Tetragonal Co2OSeI2 from first principles

Co2OSeI2 was derived from Cr2OSBr2 (Pmm2; itself made from CrSBr by substitution) by replacing S by Se, then replacing Br by I, then replacing Cr by Fe, then replacing Fe by Co.

We optimised the atoms and lattice with plane-wave PBE in VASP, keeping the symmetry. We then ran r2SCAN (VASP) on the result. For comparison we relaxed it with the machine-learned potential SevenNet-0.

Computing times, on virtual CPUs of a shared server
Method | k-points | One run
PBE (VASP) | 9×9×4 | 3.6 min on 2 CPUs
r2SCAN (VASP) | 9×9×4 | 10 min on 4 CPUs
SevenNet-0 | n/a | under 1 s on 1 CPU
One run is the wall time to compute the 6-atom cell from scratch, at fixed geometry with those k-points, plus any analysis of its bands, orbitals and charges, which differs between methods.

A machine-learned potential finds that this structure, once disturbed, distorts and gains at least 98 meV per atom. The density of states is a broadened average over interpolated bands, and can be 20% or more from the value at the Fermi level itself. PBE often misses the gap of magnetic compounds like this one. The formation energy's elemental references include the I2 molecule. The spins were started parallel, and another order may lie lower.

Method | Formation energy (eV/atom) | Spin moment per atom (μB) | Volume per atom (Å³) | Density of states at E_F (states/eV per atom)
PBE | −0.276 | 0.30 | 22.29 | 0.99
SevenNet-0 | n/a | n/a | 23.75 | n/a
r2SCAN | n/a | 0.48 | n/a | 0.89

It has no band gap in PBE, and the states at the Fermi level are mainly Co d and I p.

At 0 K, SevenNet-0 finds a vibration that is very soft or unstable.

The crystal is tetragonal (P4mm). Its primitive cell in fractional coordinates:
a, b, c = 3.787, 3.787, 9.324 Å; α, β, γ = 90°, 90°, 90°
O 0 0 0.0666
Se 0.5 0.5 0.895
Co 0.5 0 0.0595
Co 0 0.5 0.0595
I 0 0 0.6372
I 0.5 0.5 0.2821